Crystal record: LiCdCl3 (Cmc21)

This crystal was modelled from LiZnCl3 (Cmc21) by replacing Zn by Cd.

Method
Structure relaxed by r2SCAN+D3(BJ) in the program VASP. Also run on that structure: the hybrid HSE06+D3(BJ) (VASP). Relaxed separately: rev-vdW-DF2 (VASP).

Computing times, on virtual CPUs of a shared Intel Xeon server
Method | k-points | One run
r2SCAN+D3(BJ) (VASP) | 9×6×9 | not given
r2SCAN+D3(BJ) (GPAW) | 9×6×9 | 14 min on 8 CPUs
rev-vdW-DF2 (VASP) | 9×6×9 | not given
mBJ (VASP) | 9×6×9 | not given
HSE06+D3(BJ) (VASP) | 4×3×4 | not given
One run is the wall time to compute the 10-atom cell from scratch, at fixed geometry with those k-points, plus any analysis of its bands, orbitals and charges, which differs between methods. Semilocal runs correct the energies, forces and stresses of HSE06+D3(BJ) (VASP) for a coarse k-mesh, and a single run's time leaves them out.

An atom moved by 1.4 Å as the cell relaxed, so its bonds may not be those that it was built with. The HSE06+D3(BJ) k-mesh is coarse, which can put its gap about 0.05 eV off.

Structure
The crystal is orthorhombic (Cmc21). Its primitive cell in extended XYZ format, in Å:
10
Lattice="3.9838 0 0 0 0 6.2858 1.9919 -9.1609 0" pbc="T T T"
Li 1.992 -7.441 3.377
Li 3.984 -1.72 0.234
Cl 1.992 -7.144 1.091
Cl 3.984 -2.017 4.233
Cl 1.992 -5.129 4.457
Cl 3.984 -4.032 1.314
Cl 1.992 -1.067 1.213
Cl 3.984 -8.094 4.355
Cd 1.992 -2.989 2.895
Cd 3.984 -6.172 6.038

Properties
Band gap (eV): r2SCAN+D3(BJ) gives 3.84, HSE06+D3(BJ) gives 4.61, rev-vdW-DF2 gives 3.01
Formation energy (eV/atom): r2SCAN+D3(BJ) gives −1.649, rev-vdW-DF2 gives −1.500
Volume per atom (Å³): r2SCAN+D3(BJ) gives 22.94, rev-vdW-DF2 gives 23.43
Harmonic-mean electron mass (m_e): r2SCAN+D3(BJ) gives 0.476, HSE06+D3(BJ) gives 0.453, rev-vdW-DF2 gives 0.442
Harmonic-mean hole mass (m_e): r2SCAN+D3(BJ) gives 1.26, HSE06+D3(BJ) gives 1.20, rev-vdW-DF2 gives 1.31

In r2SCAN+D3(BJ) the gap is indirect; the valence edge is mainly Cl p; the conduction edge is mainly Cd s and Cl s.